Relaxed structures: PtSe2

A uniaxial stress strained a sheet of PtSe2 in its plane, at right angles to a shortest lattice vector. Positive strain is tensile. The atoms and the rest of the lattice relaxed, so that the only stress is the imposed one.

A sheet of PtSe2, relaxed in PBEsol+SOC (VASP):
3
Lattice="0 3.7002 0 -3.2045 -1.8501 0 0 0 15.5879" pbc="T T F"
Se -1.068 1.85 6.495
Pt 0 0 7.794
Se -2.136 0 9.093

A sheet of PtSe2, relaxed in LAK (VASP):
3
Lattice="0 3.7436 0 -3.2421 -1.8718 0 0 0 15.5879" pbc="T T F"
Se -1.081 1.872 6.472
Pt 0 0 7.794
Se -2.161 0 9.116

A sheet of PtSe2, -0.5% uniaxial strain in its plane, at right angles to a shortest lattice vector, relaxed in r2SCAN (VASP):
3
Lattice="0 3.7085 0 -3.1912 -1.8543 0 0 0 15.5879" pbc="T T F"
Se -1.059 1.854 6.472
Pt 0 0 7.794
Se -2.132 0 9.116

A sheet of PtSe2, -0.5% uniaxial strain in its plane, at right angles to a shortest lattice vector, relaxed in PBEsol (GPAW):
3
Lattice="0 3.7031 0 -3.1888 -1.8516 0 0 0 15.5879" pbc="T T F"
Se -1.059 1.852 6.491
Pt 0 0 7.794
Se -2.13 0 9.097

A sheet of PtSe2, -0.5% uniaxial strain in its plane, at right angles to a shortest lattice vector, relaxed in LAK (VASP):
3
Lattice="0 3.7487 0 -3.2259 -1.8743 0 0 0 15.5879" pbc="T T F"
Se -1.071 1.874 6.469
Pt 0 0 7.794
Se -2.155 0 9.119

A sheet of PtSe2, +0.5% uniaxial strain in its plane, at right angles to a shortest lattice vector, relaxed in r2SCAN (VASP):
3
Lattice="0 3.6982 0 -3.2233 -1.8491 0 0 0 15.5879" pbc="T T F"
Se -1.079 1.849 6.479
Pt 0 0 7.794
Se -2.145 0 9.109

A sheet of PtSe2, +0.5% uniaxial strain in its plane, at right angles to a shortest lattice vector, relaxed in PBEsol (GPAW):
3
Lattice="0 3.6927 0 -3.2208 -1.8464 0 0 0 15.5879" pbc="T T F"
Se -1.079 1.846 6.499
Pt 0 0 7.794
Se -2.142 0 9.089

A sheet of PtSe2, +0.5% uniaxial strain in its plane, at right angles to a shortest lattice vector, relaxed in LAK (VASP):
3
Lattice="0 3.7387 0 -3.2584 -1.8693 0 0 0 15.5879" pbc="T T F"
Se -1.09 1.869 6.475
Pt 0 0 7.794
Se -2.168 0 9.113

A sheet of PtSe2, +1% uniaxial strain in its plane, at right angles to a shortest lattice vector, relaxed in r2SCAN (VASP):
3
Lattice="0 3.6932 0 -3.2393 -1.8466 0 0 0 15.5879" pbc="T T F"
Se -1.088 1.847 6.482
Pt 0 0 7.794
Se -2.151 0 9.106

A sheet of PtSe2, +1% uniaxial strain in its plane, at right angles to a shortest lattice vector, relaxed in PBEsol+SOC (VASP):
3
Lattice="0 3.6897 0 -3.2365 -1.8448 0 0 0 15.5879" pbc="T T F"
Se -1.088 1.845 6.503
Pt 0 0 7.794
Se -2.149 0 9.085

A sheet of PtSe2, +1% uniaxial strain in its plane, at right angles to a shortest lattice vector, relaxed in LAK (VASP):
3
Lattice="0 3.7339 0 -3.2746 -1.867 0 0 0 15.5879" pbc="T T F"
Se -1.099 1.867 6.479
Pt 0 0 7.794
Se -2.175 0 9.109

A sheet of PtSe2, +1% uniaxial strain in its plane, at right angles to a shortest lattice vector, other dimensions held, relaxed in r2SCAN (VASP):
3
Lattice="0 3.7034 0 -3.2393 -1.8517 0 0 0 15.5879" pbc="T T F"
Se -1.086 1.852 6.485
Pt 0 0 7.794
Se -2.153 0 9.103

A sheet of PtSe2, +1% uniaxial strain in its plane, at right angles to a shortest lattice vector, other dimensions held, relaxed in PBEsol (GPAW):
3
Lattice="0 3.7006 0 -3.2368 -1.8503 0 0 0 15.5879" pbc="T T F"
Se -1.086 1.85 6.506
Pt 0 0 7.794
Se -2.151 0 9.081

A sheet of PtSe2, +1% uniaxial strain in its plane, at right angles to a shortest lattice vector, other dimensions held, relaxed in LAK (VASP):
3
Lattice="0 3.7437 0 -3.2746 -1.8719 0 0 0 15.5879" pbc="T T F"
Se -1.098 1.872 6.481
Pt 0 0 7.794
Se -2.177 0 9.106
